Relaxed structures from a DFT study of Zn on Si's site in Si3N4 (P31c)

They can include metastable forms and reference structures, such as a clean host or a free molecule. Learned potentials proposed many of the starting structures, and made any amorphous part.

A periodic cell (N96Si71Zn, atomic moments summing to 1.5 μB), relaxed in r2SCAN:
168
Lattice="0 13.4278 0 11.6288 6.7139 0 -3.8763 6.7139 -11.2395" pbc="T T T"
Si -2.297 10.534 -11.233
N -2.4 13.39 -11.055
N 5.084 17.886 -11.123
N -2.659 8.844 -11.018
N 1.242 11.333 -11.025
N 5.307 13.408 -11.022
N 1.211 15.568 -11.031
N -2.632 18.017 -11.02
N 1.382 20.126 -11.025
N 5.073 22.292 -11.019
N 6.86 19.967 -9.756
N 2.71 9.428 -9.697
N -1.685 11.117 -9.701
N 2.86 13.119 -9.704
N -1.15 16.047 -9.709
N 6.6 16.027 -9.704
N 2.176 17.827 -9.709
N -1.044 19.842 -9.711
N 6.066 24.543 -9.715
Si 1.324 12.314 -9.596
Si -1.614 12.853 -9.605
Si 6.125 12.851 -9.596
N 0.015 13.435 -9.6
N 7.754 13.423 -9.587
Si 0.327 15.132 -9.6
Si 8.07 15.124 -9.594
Si -2.565 19.015 -9.599
Zn 5.204 19.014 -9.582
Si 2.165 19.556 -9.593
N 3.732 20.264 -9.581
Si 4.16 21.928 -9.59
N -0.009 8.959 -8.741
N 3.891 15.659 -8.735
N 7.771 22.395 -8.716
Si -0.253 7.276 -8.427
Si 1.555 9.627 -8.429
Si -1.359 9.994 -8.422
Si 3.664 13.976 -8.425
Si -2.278 16.325 -8.425
Si 5.475 16.301 -8.4
Si 2.547 16.702 -8.427
Si 7.581 20.7 -8.414
Si 6.407 23.423 -8.437
N -2.63 8.825 -8.204
N 1.194 11.307 -8.206
N 5.303 13.435 -8.205
N -2.41 13.463 -8.205
N 1.26 15.542 -8.216
N -2.655 18.007 -8.211
N 1.372 20.144 -8.196
N 5.122 22.274 -8.214
N 5.141 17.919 -8.062
N -1.04 7.024 -6.891
N 2.183 9.027 -6.909
N -1.164 10.81 -6.889
N 6.595 10.808 -6.903
N 2.856 13.731 -6.894
N -1.674 15.746 -6.893
N 6.09 15.7 -6.87
N 2.704 17.524 -6.89
N 3.873 20.133 -6.857
N 6.745 20.455 -6.897
Si 2.232 7.293 -6.807
Si 0.308 11.731 -6.779
Si 8.073 11.719 -6.79
N 0.015 13.432 -6.773
N 7.758 13.413 -6.769
Si -1.609 14.012 -6.776
Si 6.128 13.982 -6.775
Si 1.33 14.553 -6.788
Si 9.059 14.552 -6.776
Si 4.197 18.405 -6.763
Si 5.208 21.258 -6.813
N 3.875 11.184 -5.94
N 0.001 17.906 -5.931
N 7.747 17.899 -5.922
Si -0.219 6.165 -5.627
Si 2.524 10.151 -5.627
Si 5.446 10.532 -5.63
Si 3.656 12.87 -5.619
Si -1.345 16.87 -5.617
Si 6.393 16.86 -5.616
Si 1.567 17.247 -5.618
Si 9.319 17.249 -5.612
Si 7.537 19.588 -5.617
N 1.428 6.692 -5.413
N 5.083 8.839 -5.422
N 1.246 11.309 -5.401
N 9.003 11.312 -5.41
N 5.3 13.387 -5.392
N 1.212 15.56 -5.4
N 8.956 15.562 -5.389
N 5.107 18.012 -5.358
N 9.182 20.116 -5.402
N -1.156 2.615 -4.094
N -1.025 6.409 -4.095
N 2.719 9.328 -4.097
N 6.062 11.104 -4.097
N 2.853 13.118 -4.086
N 6.598 16.046 -4.075
N 2.183 17.826 -4.086
N 9.939 17.819 -4.081
N 6.728 19.833 -4.084
Si 2.247 6.13 -3.989
N 3.879 6.708 -4.009
Si 4.193 8.411 -3.995
Si 1.321 12.302 -3.977
Si 9.074 12.304 -3.989
Si 6.119 12.837 -3.967
N 0.003 13.422 -3.969
Si 0.315 15.125 -3.978
Si 8.064 15.127 -3.961
Si 5.201 19.014 -3.961
Si 10.001 19.554 -3.977
N 7.751 13.422 -3.945
N 7.76 8.944 -3.118
N 0.002 8.951 -3.128
N 3.878 15.667 -3.116
Si -0.219 7.264 -2.817
Si 7.54 7.258 -2.809
Si 1.575 9.602 -2.82
Si 9.335 9.598 -2.814
Si 6.402 9.977 -2.825
Si 3.656 13.978 -2.81
Si 5.452 16.317 -2.804
Si 2.524 16.7 -2.808
Si 10.277 16.692 -2.807
N 1.429 6.742 -2.608
N 5.126 8.818 -2.611
N 1.213 11.287 -2.593
N 8.945 11.285 -2.627
N 5.302 13.449 -2.582
N 1.246 15.541 -2.593
N 9.001 15.529 -2.576
N 5.091 18.004 -2.576
N 9.176 20.146 -2.592
N 2.72 4.092 -1.276
N 6.734 7.028 -1.276
N 2.194 9.029 -1.289
N 9.987 9.002 -1.307
N 6.563 10.819 -1.305
N 2.838 13.729 -1.287
N 10.611 13.727 -1.283
N 6.062 15.743 -1.264
N 10.473 17.517 -1.279
Si 4.186 5.019 -1.167
N 3.894 6.721 -1.194
Si 2.269 7.297 -1.193
Si 10.009 7.28 -1.176
Si 5.205 7.841 -1.177
Si 0.319 11.718 -1.169
Si 8.062 11.694 -1.19
N 0.007 13.415 -1.161
Si 1.312 14.55 -1.169
N 7.75 13.416 -1.086
Si 6.11 14.012 -1.149
Si 9.084 14.543 -1.143
N 0.008 4.47 -0.292
N 3.867 11.189 -0.315
N 7.755 17.919 -0.333
Si 7.539 6.175 0
Si 2.524 10.148 -0.004
Si 10.281 10.129 -0.009
Si 5.442 10.541 -0.01
Si 3.626 12.873 -0.008
Si 11.454 12.881 -0.015
Si 6.397 16.899 -0.01
Si 9.322 17.262 -0.01

A periodic cell (N96Si71Zn, charge -1, atomic moments summing to 0.7 μB), relaxed in r2SCAN:
168
Lattice="0 13.4278 0 11.6288 6.7139 0 -3.8763 6.7139 -11.2395" pbc="T T T"
Si -2.316 10.543 -11.233
Si -1.353 16.859 -11.235
Si 7.563 19.597 -11.219
N -2.39 13.372 -11.064
N 5.06 17.86 -11.113
N -2.655 8.845 -11.014
N 1.241 11.332 -11.024
N 5.307 13.407 -11.024
N 1.207 15.566 -11.033
N -2.634 18.017 -11.015
N 1.383 20.125 -11.023
N 5.068 22.293 -11.02
N 2.714 9.429 -9.697
N -1.686 11.117 -9.699
N 2.86 13.113 -9.703
N 6.595 16.022 -9.705
N -1.147 16.051 -9.7
N 2.166 17.828 -9.706
N -1.042 19.844 -9.71
N 6.884 19.946 -9.743
N 6.066 24.544 -9.713
Si 1.322 12.314 -9.595
Si -1.622 12.856 -9.604
Si 6.124 12.851 -9.596
N 0.014 13.434 -9.6
N 7.755 13.423 -9.586
Si 0.326 15.132 -9.598
Si 8.061 15.13 -9.596
Si -2.564 19.017 -9.594
Zn 5.216 19.024 -9.583
Si 2.174 19.556 -9.591
N 3.735 20.262 -9.581
Si 4.165 21.921 -9.587
N -0.008 8.961 -8.737
N 3.886 15.65 -8.734
N 7.779 22.415 -8.702
Si 7.575 20.708 -8.453
Si -0.252 7.276 -8.425
Si 1.558 9.627 -8.43
Si -1.362 9.995 -8.423
Si 3.665 13.974 -8.425
Si -2.282 16.33 -8.414
Si 5.465 16.317 -8.404
Si 2.551 16.703 -8.428
Si 6.417 23.422 -8.431
N -2.631 8.824 -8.205
N 1.193 11.307 -8.204
N 5.301 13.426 -8.202
N -2.404 13.483 -8.209
N 1.261 15.54 -8.215
N -2.645 18.019 -8.201
N 1.372 20.146 -8.194
N 5.123 22.28 -8.212
N 5.147 17.918 -8.049
N -1.04 7.027 -6.888
N 2.18 9.026 -6.908
N -1.167 10.81 -6.886
N 6.592 10.822 -6.9
N 2.854 13.728 -6.892
N 6.087 15.696 -6.874
N -1.664 15.752 -6.885
N 2.694 17.524 -6.888
N 6.753 20.47 -6.902
Si 2.237 7.289 -6.804
Si 0.305 11.732 -6.779
Si 8.073 11.723 -6.786
N 0.014 13.433 -6.769
N 7.757 13.417 -6.767
Si -1.611 14.018 -6.78
Si 6.125 13.984 -6.777
Si 1.328 14.553 -6.788
Si 9.058 14.554 -6.777
Si 4.201 18.396 -6.774
N 3.875 20.131 -6.847
Si 5.213 21.254 -6.816
N 3.87 11.183 -5.938
N -0.003 17.908 -5.923
N 7.743 17.903 -5.92
Si -0.223 6.167 -5.621
Si 2.521 10.148 -5.626
Si 5.445 10.532 -5.633
Si 3.655 12.87 -5.618
Si -1.348 16.873 -5.611
Si 6.385 16.863 -5.627
Si 1.565 17.249 -5.617
Si 9.312 17.25 -5.612
Si 7.534 19.597 -5.629
N 1.425 6.693 -5.411
N 5.079 8.84 -5.423
N 1.243 11.308 -5.399
N 9 11.314 -5.403
N 5.298 13.389 -5.392
N 1.208 15.561 -5.398
N 8.956 15.561 -5.389
N 5.098 18.007 -5.351
N 9.184 20.114 -5.403
N -1.159 2.617 -4.089
N -1.028 6.409 -4.09
N 2.717 9.327 -4.095
N 6.059 11.104 -4.1
N 2.851 13.116 -4.085
N 6.594 16.05 -4.077
N 2.18 17.824 -4.083
N 9.937 17.818 -4.081
N 6.729 19.837 -4.087
Si 2.246 6.13 -3.99
N 3.878 6.707 -4.006
Si 4.193 8.409 -3.996
Si 1.318 12.301 -3.974
Si 9.068 12.303 -3.98
Si 6.118 12.836 -3.967
N 0 13.422 -3.967
Si 0.312 15.126 -3.975
Si 8.06 15.132 -3.962
Si 5.202 19.015 -3.964
Si 9.998 19.553 -3.976
N 7.748 13.427 -3.946
N 0 8.948 -3.126
N 7.758 8.947 -3.114
N 3.877 15.666 -3.117
Si -0.22 7.259 -2.808
Si 7.539 7.261 -2.809
Si 1.573 9.596 -2.813
Si 9.334 9.6 -2.803
Si 6.399 9.983 -2.821
Si 3.655 13.979 -2.808
Si 5.45 16.32 -2.804
Si 2.523 16.701 -2.804
Si 10.274 16.688 -2.806
N 1.433 6.745 -2.611
N 5.125 8.816 -2.612
N 1.213 11.284 -2.591
N 8.934 11.284 -2.622
N 5.301 13.452 -2.584
N 1.248 15.537 -2.593
N 8.998 15.525 -2.575
N 5.093 18.008 -2.575
N 9.174 20.143 -2.591
N 2.718 4.092 -1.273
N 6.734 7.026 -1.275
N 2.193 9.026 -1.282
N 9.999 8.998 -1.31
N 6.54 10.831 -1.313
N 2.837 13.729 -1.285
N 10.614 13.726 -1.281
N 6.061 15.744 -1.266
N 10.474 17.515 -1.279
Si 4.184 5.017 -1.166
N 3.896 6.718 -1.197
Si 2.268 7.29 -1.189
Si 10.011 7.284 -1.176
Si 5.204 7.84 -1.178
Si 0.319 11.716 -1.165
Si 8.062 11.677 -1.162
N 0.008 13.412 -1.159
Si 1.31 14.553 -1.163
N 7.748 13.413 -1.093
Si 6.115 14.009 -1.149
Si 9.087 14.532 -1.137
N -0.001 4.469 -0.311
N 3.863 11.189 -0.31
N 7.756 17.918 -0.334
Si 7.54 6.173 0
Si 10.258 10.143 -0.005
Si 5.441 10.541 -0.01
Si 3.628 12.873 -0.006
Si 6.398 16.898 -0.009
Si 9.324 17.26 -0.006

A periodic cell (N96Si71Zn, charge -4), relaxed in r2SCAN:
168
Lattice="0 13.4278 0 11.6288 6.7139 0 -3.8763 6.7139 -11.2395" pbc="T T T"
Si -2.31 10.546 -11.236
Si 7.555 19.602 -11.215
Si 5.372 23.905 -11.209
N -2.398 13.383 -11.059
N 5.064 17.894 -11.128
N -2.633 8.855 -11.019
N 1.219 11.323 -11.019
N 5.21 13.566 -11.044
N 1.204 15.566 -11.037
N 1.38 20.107 -11.046
N 4.996 22.236 -11.027
N -2.612 18.056 -10.936
Si 6.29 12.694 -9.903
N 2.71 9.433 -9.688
N -1.681 11.127 -9.698
N 2.841 13.117 -9.722
N 6.613 16.05 -9.721
N -1.161 16.057 -9.715
N 2.155 17.823 -9.709
N -0.982 19.849 -9.692
N 6.889 19.931 -9.73
N 5.809 11.002 -9.601
Si 1.318 12.317 -9.599
Si -1.626 12.865 -9.606
N 0.008 13.44 -9.601
Si 0.315 15.142 -9.605
Si 8.079 15.153 -9.588
Zn 5.184 19.048 -9.568
Si 2.203 19.571 -9.598
N 3.695 20.251 -9.567
Si 4.126 21.835 -9.574
N 7.85 13.472 -9.491
Si -2.495 19.049 -9.523
N 3.895 15.64 -8.75
N 0.001 8.971 -8.718
N 7.754 22.422 -8.684
Si 3.749 13.936 -8.478
Si -0.218 7.283 -8.409
Si 1.572 9.631 -8.421
Si -1.349 10.012 -8.41
Si -2.297 16.33 -8.424
Si 5.473 16.31 -8.416
Si 2.561 16.694 -8.444
Si 7.564 20.711 -8.444
Si 6.337 23.38 -8.39
N 5.377 13.399 -8.322
N -2.624 8.867 -8.188
N 1.191 11.31 -8.21
N -2.406 13.491 -8.208
N 1.258 15.545 -8.225
N -2.619 18.014 -8.162
N 1.376 20.128 -8.18
N 5.104 22.195 -8.186
N 5.153 17.903 -8.038
N -1.038 7.033 -6.886
N 2.193 9.014 -6.905
N -1.157 10.828 -6.874
N 6.595 10.791 -6.873
N 2.884 13.719 -6.935
Si 6.129 13.938 -6.873
N -1.664 15.745 -6.894
N 6.102 15.67 -6.894
N 2.7 17.506 -6.895
N 6.761 20.447 -6.889
Si 2.261 7.268 -6.804
Si 0.324 11.741 -6.775
Si 8.065 11.711 -6.779
N 0.027 13.44 -6.784
N 7.771 13.403 -6.764
Si -1.601 14.014 -6.781
Si 1.358 14.546 -6.811
Si 9.053 14.556 -6.786
Si 4.209 18.38 -6.766
Si 5.201 21.204 -6.789
N 3.88 20.093 -6.743
N 3.872 11.166 -5.929
N 0 17.907 -5.934
N 7.75 17.884 -5.915
Si -0.218 6.168 -5.623
Si 2.517 10.136 -5.613
Si 5.441 10.515 -5.619
Si 3.657 12.864 -5.638
Si 6.389 16.833 -5.637
Si -1.345 16.871 -5.625
Si 1.569 17.243 -5.629
Si 9.327 17.247 -5.595
Si 7.548 19.576 -5.628
N 1.425 6.689 -5.406
N 5.092 8.82 -5.407
N 1.265 11.322 -5.42
N 9 11.302 -5.401
N 5.307 13.373 -5.444
N 1.217 15.555 -5.415
N 8.967 15.559 -5.392
N 9.198 20.095 -5.407
N 5.102 17.971 -5.34
N -1.157 2.612 -4.107
N -1.026 6.396 -4.091
N 2.707 9.286 -4.103
N 6.049 11.11 -4.094
N 2.852 13.143 -4.115
N 6.598 16.035 -4.078
N 2.184 17.821 -4.095
N 9.944 17.813 -4.061
N 6.727 19.824 -4.097
Si 2.248 6.129 -3.985
N 3.884 6.69 -3.965
Si 4.179 8.396 -3.994
Si 9.06 12.308 -3.994
Si 6.113 12.849 -4.002
N 0.011 13.42 -3.988
N 7.745 13.425 -3.991
Si 0.319 15.113 -3.989
Si 8.073 15.123 -3.967
Si 5.201 18.995 -3.965
Si 10.021 19.548 -3.964
Si 1.328 12.263 -3.926
N 0.018 8.925 -3.139
N 7.739 8.953 -3.137
N 3.879 15.671 -3.125
Si -0.218 7.256 -2.806
Si 7.525 7.264 -2.826
Si 9.319 9.618 -2.835
Si 1.564 9.667 -2.805
Si 6.384 9.989 -2.819
Si 3.645 13.977 -2.822
Si 5.455 16.309 -2.802
Si 2.525 16.7 -2.812
Si 10.324 16.68 -2.78
N 1.426 6.714 -2.599
N 5.108 8.826 -2.611
N 1.243 11.28 -2.61
N 8.915 11.288 -2.647
N 5.297 13.46 -2.611
N 1.25 15.547 -2.607
N 9.017 15.508 -2.595
N 5.101 17.999 -2.569
N 9.164 20.174 -2.615
N 2.718 4.097 -1.283
N 6.702 7.023 -1.306
N 2.18 9.024 -1.281
N 9.974 9.065 -1.34
N 6.54 10.818 -1.309
N 2.836 13.743 -1.29
N 10.608 13.719 -1.28
N 6.055 15.736 -1.263
Si 4.184 5.019 -1.168
N 3.885 6.719 -1.185
Si 2.256 7.3 -1.19
Si 9.964 7.366 -1.192
Si 5.186 7.845 -1.184
Si 8.058 11.688 -1.178
N 7.74 13.398 -1.19
N -0.048 13.501 -1.188
Si 6.122 13.991 -1.162
Si 1.294 14.546 -1.176
Si 9.062 14.513 -1.157
N 10.421 17.407 -1.229
Si 11.454 18.6 -0.499
N 7.723 17.931 -0.351
N 0.008 4.481 -0.316
N 3.855 11.185 -0.321
Si 7.528 6.197 -0.015
Si 2.481 10.178 -0.023
Si 10.252 10.174 -0.013
Si 5.432 10.546 -0.007
Si 3.627 12.871 -0.019
Si 6.389 16.893 0.001

A periodic cell (N96Si71Zn, charge -3, atomic moments summing to 0.4 μB), relaxed in r2SCAN:
168
Lattice="0 13.4278 0 11.6288 6.7139 0 -3.8763 6.7139 -11.2395" pbc="T T T"
Si -2.322 10.559 -11.227
Si 3.647 12.908 -11.232
Si -1.358 16.871 -11.225
Si 1.565 17.268 -11.232
Si 7.545 19.607 -11.204
Si 2.52 23.615 -11.224
Si 5.425 23.955 -11.232
N 5.053 17.888 -11.116
N -2.648 8.865 -11.01
N 1.226 11.332 -11.003
N -2.404 13.382 -11.049
N 5.246 13.501 -11.025
N 1.201 15.574 -11.02
N -2.612 18.019 -10.97
N 1.37 20.124 -11.028
N 5.023 22.281 -11.021
N 2.708 9.447 -9.671
N -1.689 11.129 -9.69
Si 6.19 12.794 -9.731
N 2.839 13.121 -9.696
N 6.597 16.045 -9.705
N -1.154 16.051 -9.688
N 2.154 17.839 -9.693
N -1.029 19.848 -9.695
N 6.88 19.936 -9.72
N 5.977 24.49 -9.664
Si 1.312 12.315 -9.575
Si -1.634 12.867 -9.591
N 0.004 13.439 -9.58
N 7.793 13.449 -9.561
Si 0.321 15.138 -9.585
Si 8.062 15.146 -9.593
Si -2.549 19.026 -9.571
Zn 5.172 19.057 -9.564
Si 2.203 19.591 -9.586
N 3.695 20.278 -9.566
Si 4.133 21.862 -9.575
N -0.011 8.969 -8.713
N 3.883 15.651 -8.726
N 7.759 22.417 -8.674
Si -0.244 7.277 -8.411
Si 1.561 9.631 -8.406
Si -1.361 10.007 -8.411
Si 3.698 13.962 -8.439
Si -2.299 16.332 -8.408
Si 5.461 16.327 -8.401
Si 2.551 16.712 -8.425
Si 7.557 20.71 -8.432
Si 6.367 23.399 -8.4
N 5.335 13.41 -8.268
N -2.635 8.849 -8.196
N 1.186 11.312 -8.177
N -2.415 13.488 -8.192
N 1.256 15.548 -8.204
N -2.644 18.019 -8.181
N 1.36 20.138 -8.174
N 5.101 22.246 -8.187
N 5.141 17.918 -8.026
N -1.052 7.032 -6.881
N 2.169 9.023 -6.879
N -1.176 10.822 -6.871
N 6.579 10.81 -6.876
N 2.86 13.727 -6.898
N 6.081 15.684 -6.875
N -1.67 15.753 -6.878
N 2.691 17.522 -6.878
N 6.741 20.469 -6.879
Si 2.242 7.276 -6.794
Si 8.058 11.719 -6.782
N 0.011 13.44 -6.756
N 7.75 13.411 -6.775
Si -1.617 14.021 -6.767
Si 6.113 13.962 -6.821
Si 1.334 14.556 -6.785
Si 9.042 14.555 -6.784
Si 4.197 18.403 -6.756
Si 5.182 21.235 -6.791
Si 0.3 11.738 -6.749
N 3.866 20.116 -6.743
N 3.848 11.178 -5.918
N -0.008 17.913 -5.914
N 7.725 17.9 -5.913
Si -0.232 6.175 -5.614
Si 2.497 10.147 -5.593
Si 5.425 10.528 -5.618
Si 3.636 12.867 -5.609
Si -1.355 16.879 -5.609
Si 6.366 16.854 -5.624
Si 1.561 17.254 -5.613
Si 9.296 17.251 -5.606
Si 7.522 19.593 -5.618
N 1.41 6.703 -5.394
N 5.058 8.84 -5.399
N 1.224 11.313 -5.359
N 8.991 11.312 -5.403
N 5.283 13.381 -5.413
N 1.204 15.565 -5.393
N 8.941 15.562 -5.394
N 9.174 20.11 -5.394
N 5.084 17.995 -5.326
N -1.169 2.621 -4.089
N -1.042 6.409 -4.084
N 2.695 9.35 -4.052
N 6.036 11.108 -4.088
N 2.833 13.114 -4.067
N 6.58 16.046 -4.073
N 2.178 17.836 -4.081
N 9.92 17.816 -4.077
N 6.716 19.836 -4.078
Si 2.236 6.142 -3.976
N 3.866 6.715 -3.953
Si 4.167 8.419 -3.969
Si 9.05 12.308 -3.986
Si 6.101 12.844 -3.979
N -0.015 13.432 -3.967
N 7.728 13.42 -3.992
Si 0.305 15.131 -3.968
Si 8.042 15.117 -3.974
Si 9.989 19.553 -3.961
Si 1.29 12.293 -3.903
Si 5.185 19.017 -3.95
N -0.005 8.938 -3.143
N 7.738 8.952 -3.117
N 3.872 15.677 -3.112
Si -0.233 7.26 -2.798
Si 7.521 7.266 -2.804
Si 1.532 9.648 -2.769
Si 9.316 9.614 -2.808
Si 6.383 9.992 -2.808
Si 3.644 13.987 -2.799
Si 5.447 16.322 -2.789
Si 2.524 16.718 -2.801
Si 10.258 16.659 -2.819
N 1.416 6.735 -2.592
N 5.107 8.831 -2.593
N 8.915 11.289 -2.635
N 5.291 13.465 -2.592
N 8.985 15.495 -2.601
N 1.249 15.566 -2.599
N 5.088 18.012 -2.557
N 9.158 20.159 -2.588
N 1.127 11.314 -2.505
N 2.713 4.106 -1.267
N 6.705 7.028 -1.279
N 2.173 9.031 -1.263
N 9.977 9.035 -1.316
N 6.537 10.831 -1.303
N 2.829 13.746 -1.277
N 10.602 13.734 -1.27
N 6.053 15.749 -1.251
N 10.416 17.428 -1.294
N 3.881 6.726 -1.171
Si 2.251 7.297 -1.177
Si 9.991 7.325 -1.171
Si 5.186 7.85 -1.165
Si 8.056 11.697 -1.166
N 7.737 13.409 -1.175
N -0.012 13.492 -1.198
Si 1.301 14.575 -1.168
Si 4.181 5.026 -1.149
Si 6.117 14.003 -1.145
Si 9.056 14.528 -1.14
Si 0.136 11.763 -0.969
N -0.006 4.483 -0.308
N 3.862 11.191 -0.311
N 7.74 17.937 -0.322
Si 10.241 10.168 -0.003
Si 3.623 12.878 -0.002

A periodic cell (N48Si35Zn, charge -4), relaxed in r2SCAN:
84
Lattice="3.8763 -6.7139 5.6197 -7.7525 0 5.6197 -3.8763 -6.7139 -5.6197" pbc="T T T"
N -3.929 -6.791 -4.004
Si -4.052 -5.175 -3.299
N -2.632 -8.83 -2.631
N -6.427 -6.823 -2.625
N -2.597 -4.64 -2.509
Si -5.329 -5.999 -1.452
N -1.599 -11.12 -1.299
N -5.064 -9.291 -1.331
N -8.812 -6.414 -1.312
N -0.964 -6.388 -1.266
N -1.186 -2.606 -1.293
Si -3.525 -8.46 -1.164
N -3.771 -6.779 -1.061
Si -2.498 -5.633 -1.078
N -5.793 -4.327 -1.137
Si -7.931 -7.215 -0.058
Si -1.325 -9.987 0.031
Si -6.179 -9.547 -0.028
Si -0.159 -7.247 0.017
Si -5.324 -3.203 0.021
Si -2.353 -2.893 -0.035
N -2.683 -9.031 0.123
N -6.299 -6.721 0.082
N -2.684 -4.556 0.24
N -5.594 -8.979 1.513
N -8.773 -7.005 1.496
N -0.853 -6.897 1.491
N -1.721 -2.349 1.487
N -1.212 -10.722 1.595
Si -10.319 -7.812 1.609
Zn -2.577 -7.765 1.607
Si -5.536 -7.207 1.551
N -5.031 -3.924 1.574
Si -1.678 -0.632 1.618
N -4.04 -6.529 1.687
Si -3.623 -4.948 1.655
N -3.905 -11.177 2.499
N -7.762 -4.442 2.488
N 0.035 -4.422 2.539
Si -4.111 -12.864 2.804
Si -5.228 -10.097 2.81
Si -7.992 -6.142 2.79
Si -0.178 -6.126 2.782
Si -6.203 -3.77 2.81
Si 1.614 -3.792 2.827
Si -9.154 -3.455 2.785
Si -1.352 -3.426 2.794
Si -2.369 -10.441 2.879
N -6.505 -11.281 3.006
N -6.369 -6.672 2.993
N 1.463 -6.653 3.021
N -2.632 -4.558 3.021
N -6.564 -2.092 3.045
N -2.68 -8.841 3.181
N -5.082 -9.268 4.344
N -1.004 -6.348 4.328
N -5.579 -4.377 4.325
Si -5.493 -6.123 4.389
Si 2.283 -6.116 4.445
Si -2.552 -5.563 4.423
Si -6.436 -12.242 4.495
Si -3.595 -8.383 4.472
N -3.866 -6.665 4.465
Si -7.464 -1.679 4.457
N -7.744 -8.929 5.311
N -0.046 -8.926 5.283
N -3.893 -2.217 5.281
Si -6.207 -9.654 5.631
Si -0.238 -7.234 5.594
Si -5.229 -3.253 5.604
N -6.507 -11.278 5.833
N -6.257 -6.724 5.792
N 1.415 -6.741 5.801
N -2.666 -4.538 5.811
N -6.526 -2.126 5.822
N -2.694 -8.751 5.899
N -1.052 -6.976 7.123
N -5.024 -4.065 7.136
N -5.584 -9.006 7.163
Si -5.5 -7.273 7.243
Si -3.545 -4.972 7.25
Si -2.575 -7.779 7.289
N -3.878 -6.664 7.281
N -3.862 -6.704 10.074

A periodic cell (N48Si35Zn, net moment 2 μB), relaxed in HSE06:
84
Lattice="3.8763 -6.7139 5.6197 -7.7525 0 5.6197 -3.8763 -6.7139 -5.6197" pbc="T T T"
N -3.879 -6.723 -3.943
N -2.688 -8.858 -2.621
N -6.329 -6.701 -2.582
N -2.622 -4.623 -2.581
N -1.618 -11.136 -1.309
N -5.077 -9.311 -1.307
N -8.795 -6.421 -1.287
N -1.037 -6.405 -1.27
N -1.166 -2.616 -1.275
Si -3.558 -8.466 -1.164
N -5.54 -4.444 -1.247
N -3.881 -6.742 -1.06
Si -5.518 -6.159 -1.143
Si -2.574 -5.599 -1.141
Si -0.157 -7.264 -0.058
Si -1.373 -10.016 0.011
Si -6.191 -9.605 -0.017
Si -8.016 -7.282 -0.01
Si -5.253 -3.238 -0.032
Si -2.318 -2.87 -0.01
N -2.669 -8.981 0.123
N -6.382 -6.756 0.215
N -2.681 -4.561 0.225
N -1.158 -10.845 1.542
N -5.586 -9.038 1.53
N -8.805 -7.017 1.527
N -0.882 -6.875 1.484
N -5.049 -3.986 1.535
N -1.692 -2.309 1.518
Si 0.312 -11.735 1.65
Si -10.325 -7.848 1.634
Si -5.614 -7.316 1.645
Si -3.607 -4.902 1.647
Si -1.634 -0.575 1.649
Zn -2.58 -7.851 1.656
N -4.036 -6.584 1.657
N -3.868 -11.201 2.512
N -7.762 -4.466 2.5
N 0.018 -4.454 2.514
Si -4.094 -12.876 2.815
Si -2.288 -10.554 2.842
Si -5.206 -10.158 2.815
Si -8.016 -6.143 2.804
Si -6.2 -3.795 2.803
Si 1.607 -3.816 2.812
Si -9.111 -3.439 2.82
Si -1.347 -3.421 2.798
Si -0.148 -6.12 2.861
N -6.495 -11.317 3.017
N -6.391 -6.708 3.037
N 1.463 -6.693 3.025
N -2.619 -4.59 3.007
N -6.561 -2.121 3.04
N -2.581 -8.94 3.188
N -5.056 -9.329 4.348
N -3.864 -6.719 4.328
N -1.001 -6.385 4.345
N -5.565 -4.402 4.317
Si -6.434 -12.3 4.448
Si -5.493 -6.133 4.405
Si -2.545 -5.59 4.419
Si -3.551 -8.45 4.45
Si 2.277 -6.138 4.455
Si -7.443 -1.703 4.46
N -0.007 -8.936 5.289
N -3.892 -2.249 5.305
N -7.753 -8.956 5.378
Si -6.173 -9.612 5.637
Si -0.215 -7.258 5.625
Si -5.231 -3.287 5.608
N -6.54 -11.298 5.844
N -6.265 -6.76 5.791
N 1.433 -6.74 5.832
N -2.678 -4.584 5.81
N -6.505 -2.124 5.83
N -2.656 -8.812 5.87
N -5.032 -4.104 7.136
N -5.561 -9.028 7.164
Si -5.483 -7.295 7.244
N -1.017 -7.021 7.156
N -3.862 -6.706 7.238
Si -2.549 -7.83 7.274
Si -3.551 -5.007 7.25
N -3.859 -6.721 10.089
